Relaxed structures: Mg4PtPdGe2

In Mg4PtPdGe2, every Pd atom was replaced by Cu, Zn or Ag. Each began in the structure of Mg4PtPdGe2, and the atoms and the lattice relaxed within its symmetry.

Mg4PtPdGe2 (P-6m2), relaxed in BEEF-vdW (VASP):
{"group": "P-6m2", "cell": {"a": 4.457, "c": 8.573}, "sites": [["Ge", "1e", "2/3", "1/3", 0], ["Ge", "1f", "2/3", "1/3", 0.5], ["Mg", "2g", 0, 0, 0.3324], ["Mg", "2h", "1/3", "2/3", 0.1677], ["Pd", "1a", 0, 0, 0], ["Pt", "1d", "1/3", "2/3", 0.5]]}

Mg4PtPdGe2 (P-6m2), relaxed in r2SCAN+SOC (our DFT code):
{"group": "P-6m2", "cell": {"a": 4.379, "c": 8.512}, "sites": [["Ge", "1e", "2/3", "1/3", 0], ["Ge", "1f", "2/3", "1/3", 0.5], ["Mg", "2g", 0, 0, 0.3336], ["Mg", "2h", "1/3", "2/3", 0.1661], ["Pd", "1a", 0, 0, 0], ["Pt", "1d", "1/3", "2/3", 0.5]]}

Mg4PtPdGe2 (P-6m2), relaxed in HSE06 (our DFT code):
{"group": "P-6m2", "cell": {"a": 4.383, "c": 8.494}, "sites": [["Ge", "1e", "2/3", "1/3", 0], ["Ge", "1f", "2/3", "1/3", 0.5], ["Mg", "2g", 0, 0, 0.3333], ["Mg", "2h", "1/3", "2/3", 0.1674], ["Pd", "1a", 0, 0, 0], ["Pt", "1d", "1/3", "2/3", 0.5]]}

Mg4PtCuGe2 (P-6m2), relaxed in PBEsol (our DFT code):
{"group": "P-6m2", "cell": {"a": 4.351, "c": 8.518}, "sites": [["Cu", "1a", 0, 0, 0], ["Ge", "1e", "2/3", "1/3", 0], ["Ge", "1f", "2/3", "1/3", 0.5], ["Mg", "2g", 0, 0, 0.3335], ["Mg", "2h", "1/3", "2/3", 0.1687], ["Pt", "1d", "1/3", "2/3", 0.5]]}

Mg4PtCuGe2 (P-6m2), relaxed in BEEF-vdW (VASP):
{"group": "P-6m2", "cell": {"a": 4.439, "c": 8.609}, "sites": [["Cu", "1a", 0, 0, 0], ["Ge", "1e", "2/3", "1/3", 0], ["Ge", "1f", "2/3", "1/3", 0.5], ["Mg", "2g", 0, 0, 0.3332], ["Mg", "2h", "1/3", "2/3", 0.169], ["Pt", "1d", "1/3", "2/3", 0.5]]}

Mg4PtCuGe2 (P-6m2), relaxed in r2SCAN+SOC (our DFT code):
{"group": "P-6m2", "cell": {"a": 4.341, "c": 8.587}, "sites": [["Cu", "1a", 0, 0, 0], ["Ge", "1e", "2/3", "1/3", 0], ["Ge", "1f", "2/3", "1/3", 0.5], ["Mg", "2g", 0, 0, 0.3352], ["Mg", "2h", "1/3", "2/3", 0.1681], ["Pt", "1d", "1/3", "2/3", 0.5]]}

Mg4PtCuGe2 (P-6m2), relaxed in HSE06 (our DFT code):
{"group": "P-6m2", "cell": {"a": 4.343, "c": 8.644}, "sites": [["Cu", "1a", 0, 0, 0], ["Ge", "1e", "2/3", "1/3", 0], ["Ge", "1f", "2/3", "1/3", 0.5], ["Mg", "2g", 0, 0, 0.3339], ["Mg", "2h", "1/3", "2/3", 0.1684], ["Pt", "1d", "1/3", "2/3", 0.5]]}

Mg4PtZnGe2 (P-6m2), relaxed in PBEsol (our DFT code):
{"group": "P-6m2", "cell": {"a": 4.432, "c": 8.58}, "sites": [["Ge", "1e", "2/3", "1/3", 0], ["Ge", "1f", "2/3", "1/3", 0.5], ["Mg", "2g", 0, 0, 0.3366], ["Mg", "2h", "1/3", "2/3", 0.1732], ["Pt", "1d", "1/3", "2/3", 0.5], ["Zn", "1a", 0, 0, 0]]}

Mg4PtZnGe2 (P-6m2), relaxed in BEEF-vdW (VASP):
{"group": "P-6m2", "cell": {"a": 4.532, "c": 8.64}, "sites": [["Ge", "1e", "2/3", "1/3", 0], ["Ge", "1f", "2/3", "1/3", 0.5], ["Mg", "2g", 0, 0, 0.3354], ["Mg", "2h", "1/3", "2/3", 0.1723], ["Pt", "1d", "1/3", "2/3", 0.5], ["Zn", "1a", 0, 0, 0]]}

Mg4PtZnGe2 (P-6m2), relaxed in r2SCAN+SOC (our DFT code):
{"group": "P-6m2", "cell": {"a": 4.422, "c": 8.656}, "sites": [["Ge", "1e", "2/3", "1/3", 0], ["Ge", "1f", "2/3", "1/3", 0.5], ["Mg", "2g", 0, 0, 0.3382], ["Mg", "2h", "1/3", "2/3", 0.1727], ["Pt", "1d", "1/3", "2/3", 0.5], ["Zn", "1a", 0, 0, 0]]}

Mg4PtZnGe2 (P-6m2), relaxed in HSE06 (our DFT code):
{"group": "P-6m2", "cell": {"a": 4.425, "c": 8.728}, "sites": [["Ge", "1e", "2/3", "1/3", 0], ["Ge", "1f", "2/3", "1/3", 0.5], ["Mg", "2g", 0, 0, 0.3391], ["Mg", "2h", "1/3", "2/3", 0.1763], ["Pt", "1d", "1/3", "2/3", 0.5], ["Zn", "1a", 0, 0, 0]]}

Mg4PtAgGe2 (P-6m2), unstable to distortion according to a learned potential, relaxed in PBEsol (our DFT code):
{"group": "P-6m2", "cell": {"a": 4.439, "c": 8.629}, "sites": [["Ag", "1a", 0, 0, 0], ["Ge", "1e", "2/3", "1/3", 0], ["Ge", "1f", "2/3", "1/3", 0.5], ["Mg", "2g", 0, 0, 0.338], ["Mg", "2h", "1/3", "2/3", 0.1745], ["Pt", "1d", "1/3", "2/3", 0.5]]}

Mg4PtAgGe2 (P-6m2), unstable to distortion according to a learned potential, relaxed in BEEF-vdW (VASP):
{"group": "P-6m2", "cell": {"a": 4.541, "c": 8.718}, "sites": [["Ag", "1a", 0, 0, 0], ["Ge", "1e", "2/3", "1/3", 0], ["Ge", "1f", "2/3", "1/3", 0.5], ["Mg", "2g", 0, 0, 0.3378], ["Mg", "2h", "1/3", "2/3", 0.1743], ["Pt", "1d", "1/3", "2/3", 0.5]]}

Mg4PtAgGe2 (P-6m2), unstable to distortion according to a learned potential, relaxed in r2SCAN+SOC (our DFT code):
{"group": "P-6m2", "cell": {"a": 4.431, "c": 8.702}, "sites": [["Ag", "1a", 0, 0, 0], ["Ge", "1e", "2/3", "1/3", 0], ["Ge", "1f", "2/3", "1/3", 0.5], ["Mg", "2g", 0, 0, 0.3399], ["Mg", "2h", "1/3", "2/3", 0.1745], ["Pt", "1d", "1/3", "2/3", 0.5]]}

Mg4PtAgGe2 (P-6m2), unstable to distortion according to a learned potential, relaxed in HSE06 (our DFT code):
{"group": "P-6m2", "cell": {"a": 4.433, "c": 8.735}, "sites": [["Ag", "1a", 0, 0, 0], ["Ge", "1e", "2/3", "1/3", 0], ["Ge", "1f", "2/3", "1/3", 0.5], ["Mg", "2g", 0, 0, 0.3393], ["Mg", "2h", "1/3", "2/3", 0.1758], ["Pt", "1d", "1/3", "2/3", 0.5]]}
